Relaxed structures: MgCd5As4

In MgCd5As4, every Cd atom was replaced by Zn or Sn. Each began in the structure of MgCd5As4, and the atoms and the lattice relaxed within its symmetry.

MgZn5As4 (P-42m), held on the lattice of MgCd5As4, relaxed in PBE (VASP):
{"group": "P-42m", "cell": {"a": 6.415, "c": 6.437}, "sites": [["As", "4n", 0.2549, 0.2549, 0.7567], ["Mg", "1c", 0, 0, 0.5], ["Zn", "1d", 0.5, 0.5, 0], ["Zn", "2e", 0, 0.5, 0], ["Zn", "2f", 0, 0.5, 0.5]]}
